Relaxed structures: BaI4

Films of BaI4 were cut with (010) or (100) faces. Each has the bulk's composition, and bare surfaces. The in-plane lattice was held at the bulk's, and all atoms relaxed.

The (010) surface of BaI4 (P-1), 15.7 Å film, relaxed in r2SCAN:
20
Lattice="9.3898 -0.002 0 -1.0832 6.3356 0 0 0 26.2433" pbc="T T F"
I 1.736 0.545 5.77
I 5.064 6.145 6.311
Ba 2.364 3.926 6.598
I 4.95 1.796 8.105
I -0.288 2.547 8.39
I 3.719 3.916 9.789
I 7.826 4.632 9.976
I 7.774 0.436 11.77
I 2.827 0.093 11.88
Ba 0.963 2.997 11.901
Ba 5.257 0.544 14.342
I 3.392 3.448 14.364
I 7.835 3.103 14.473
I 6.7 5.243 16.267
I 1.417 5.961 16.454
I 6.508 0.994 17.853
I 1.27 1.745 18.139
Ba 2.772 5.951 19.645
I 0.072 3.731 19.932
I 4.483 2.995 20.473

The (010) surface of BaI4 (P-1), 15.7 Å film, relaxed in PBEsol:
20
Lattice="9.2351 0.0001 0 -1.0639 6.207 0 0 0 26.2433" pbc="T T F"
I 1.61 0.57 6.013
I 4.907 6.051 6.389
Ba 2.284 3.881 6.772
I 4.833 1.841 8.2
I -0.272 2.407 8.494
I 3.657 3.936 9.887
I 7.695 4.493 10.069
I 2.828 0.099 11.859
I 7.69 0.439 11.864
Ba 0.948 2.934 11.917
Ba 5.17 0.536 14.327
I 7.663 3.032 14.379
I 3.29 3.372 14.384
I 6.594 5.185 16.175
I 1.397 5.742 16.357
I 6.39 1.063 17.749
I 1.284 1.63 18.044
Ba 2.77 5.796 19.471
I 0.147 3.627 19.854
I 4.508 2.901 20.23
